Relaxed structures: WO3

In WO3, one W atom in 8 was replaced by V, Nb or Ta. All runs used one cell of 32 atoms, in which the atoms and the lattice relaxed.

WO3 (P4/ncc), relaxed in SCAN (VASP):
{"group": "P4/ncc", "origin": 2, "cell": {"a": 5.224, "c": 7.901}, "sites": [["O", "4c", 0.25, 0.25, 0.0056], ["O", "8f", 0.0463, 0.5463, 0.75], ["W", "4c", 0.25, 0.25, 0.2841]]}

WO3 (P4/ncc), relaxed in AM05 (SIESTA):
{"group": "P4/ncc", "origin": 2, "cell": {"a": 5.256, "c": 7.879}, "sites": [["O", "4c", 0.25, 0.25, 0.4936], ["O", "8f", 0.0431, 0.5431, 0.25], ["W", "4c", 0.25, 0.25, 0.2177]]}

Ta substituting for W in WO3 (P4/ncc), 1 in 8, relaxed in PBEsol (VASP) (doubtful):
{"group": "I4", "cell": {"a": 7.589, "c": 15.627}, "sites": [["O", "2a", 0, 0, 0.0013], ["O", "2a", 0, 0, 0.2511], ["O", "2a", 0, 0, 0.509], ["O", "2a", 0, 0, 0.7521], ["O", "4b", 0, 0.5, 0.2461], ["O", "4b", 0, 0.5, 0.4978], ["O", "8c", 0, 0.7504, 0.1238], ["O", "8c", 0, 0.7487, 0.6268], ["O", "8c", 0.0004, 0.2492, 0.8738], ["O", "8c", 0.0004, 0.2557, 0.3762], ["Ta", "2a", 0, 0, 0.3909], ["W", "2a", 0, 0, 0.1379], ["W", "2a", 0, 0, 0.6368], ["W", "2a", 0, 0, 0.8871], ["W", "4b", 0, 0.5, 0.1114], ["W", "4b", 0, 0.5, 0.3601]]}

Ta substituting for W in WO3 (P4/ncc), 1 in 8, relaxed in AM05 (SIESTA):
{"group": "I4", "cell": {"a": 7.582, "c": 15.697}, "sites": [["O", "2a", 0, 0, 0.0012], ["O", "2a", 0, 0, 0.2513], ["O", "2a", 0, 0, 0.5091], ["O", "2a", 0, 0, 0.7519], ["O", "4b", 0, 0.5, 0.246], ["O", "4b", 0, 0.5, 0.4978], ["O", "8c", 0, 0.7504, 0.1239], ["O", "8c", 0, 0.7486, 0.6267], ["O", "8c", 0.0006, 0.7445, 0.3763], ["O", "8c", 0.0006, 0.7508, 0.8737], ["Ta", "2a", 0, 0, 0.3923], ["W", "2a", 0, 0, 0.139], ["W", "2a", 0, 0, 0.6376], ["W", "2a", 0, 0, 0.888], ["W", "4b", 0, 0.5, 0.1105], ["W", "4b", 0, 0.5, 0.3592]]}
